Relaxed structures: PdCu5

Films of PdCu5 with (100) faces were cut to different thicknesses. Each has the bulk's composition, and bare surfaces. Indices refer to the conventional cell of the ordered crystal (C2/m). On the cubic axes of the simpler crystal in which Cu and Pd aren't told apart, (100) is of the type {111}. The in-plane lattice was held at the bulk's, and all atoms relaxed.

PdCu5 (C2/m), relaxed in PBE (Quantum ESPRESSO):
{"group": "C2/m", "cell": {"a": 13.314, "b": 2.672, "c": 4.457, "beta": 108.16}, "sites": [["Cu", "2c", 0, 0, 0.5], ["Cu", "4i", 0.1684, 0.5, 0.5051], ["Cu", "4i", 0.1702, 0, 0.002], ["Pd", "2b", 0, 0.5, 0]]}

The (100) surface of PdCu5 (C2/m), 6.3 Å film, relaxed in PBE (Quantum ESPRESSO):
6
Lattice="2.6722 0 0 0 4.4568 0 0 0 17.3092" pbc="T T F"
Cu 0 0.838 6.543
Cu 1.336 3.112 6.5
Cu 1.336 0.179 8.655
Pd 0 2.407 8.655
Cu 1.336 1.702 10.809
Cu 0 3.976 10.766

The (100) surface of PdCu5 (C2/m), 12.7 Å film, relaxed in PBE (Quantum ESPRESSO):
12
Lattice="2.6722 0 0 0 4.4568 0 0 0 23.644" pbc="T T F"
Cu 0 0.836 6.544
Cu 1.336 3.117 6.489
Pd 0 2.421 8.64
Cu 1.336 0.188 8.661
Cu 1.336 1.723 10.807
Cu 0 3.97 10.788
Cu 0 1.041 12.837
Cu 1.336 3.251 12.856
Pd 1.336 0.344 15.004
Cu 0 2.576 14.983
Cu 1.336 1.928 17.1
Cu 0 4.104 17.155

The (100) surface of PdCu5 (C2/m), 19.0 Å film, relaxed in PBE (Quantum ESPRESSO):
18
Lattice="2.6722 0 0 0 4.4568 0 0 0 29.9787" pbc="T T F"
Cu 0 0.837 6.54
Cu 1.336 3.117 6.49
Pd 0 2.412 8.636
Cu 1.336 0.181 8.653
Cu 1.336 1.729 10.803
Cu 0 3.972 10.781
Cu 0 1.047 12.826
Cu 1.336 3.257 12.851
Pd 1.336 0.357 14.989
Cu 0 2.586 14.989
Cu 1.336 1.914 17.128
Cu 0 4.125 17.153
Cu 0 1.199 19.198
Cu 1.336 3.443 19.176
Cu 1.336 0.533 21.325
Pd 0 2.759 21.342
Cu 0 4.334 23.439
Cu 1.336 2.054 23.488
